Relaxed structures: PdZn

One point defect at a time was put into PdZn: Zn-on-Pd antisite; Zn vacancy; C interstitial. The perfect cell has 32 atoms. Its lattice was held, and the atoms relaxed.

A neutral Zn-on-Pd antisite in PdZn (R-3m), 32-atom cell, relaxed in LDA (VASP):
{"group": "R-3m", "cell": {"a": 11.319, "c": 11.921}, "sites": [["Pd", "9e", 0, 0.5, 0], ["Pd", "18f", 0, 0.2445, 0], ["Pd", "18h", 0.0842, 0.1684, 0.6644], ["Zn", "3a", 0, 0, 0], ["Zn", "3b", 0, 0, 0.5], ["Zn", "9d", 0, 0.5, 0.5], ["Zn", "18g", 0, 0.2529, 0.5], ["Zn", "18h", 0.0831, 0.1661, 0.1704]]}

A neutral Zn vacancy in PdZn (R-3m), 32-atom cell, relaxed in LDA (VASP):
{"group": "R-3m", "cell": {"a": 11.319, "c": 11.921}, "sites": [["Pd", "3a", 0, 0, 0], ["Pd", "9e", 0, 0.5, 0], ["Pd", "18f", 0, 0.2528, 0], ["Pd", "18h", 0.0816, 0.1632, 0.6688], ["Zn", "9d", 0, 0.5, 0.5], ["Zn", "18g", 0, 0.2423, 0.5], ["Zn", "18h", 0.0844, 0.1687, 0.1649]]}

A neutral C interstitial in PdZn (R-3m), 32-atom cell, relaxed in LDA (VASP):
{"group": "R3m", "cell": {"a": 11.319, "c": 11.921}, "sites": [["C", "3a", 0, 0, 0.7566], ["Pd", "3a", 0, 0, 0.9992], ["Pd", "9b", 0.0005, 0.5002, 0.9973], ["Pd", "9b", 0.0856, 0.1712, 0.6644], ["Pd", "9b", 0.1662, 0.0831, 0.3339], ["Pd", "18c", 0.0016, 0.2511, 0.0007], ["Zn", "3a", 0, 0, 0.4971], ["Zn", "9b", 0.0822, 0.1643, 0.1659], ["Zn", "9b", 0.169, 0.338, 0.8341], ["Zn", "9b", 0.1822, 0.0911, 0.8382], ["Zn", "18c", 0.0826, 0.4156, 0.1653]]}
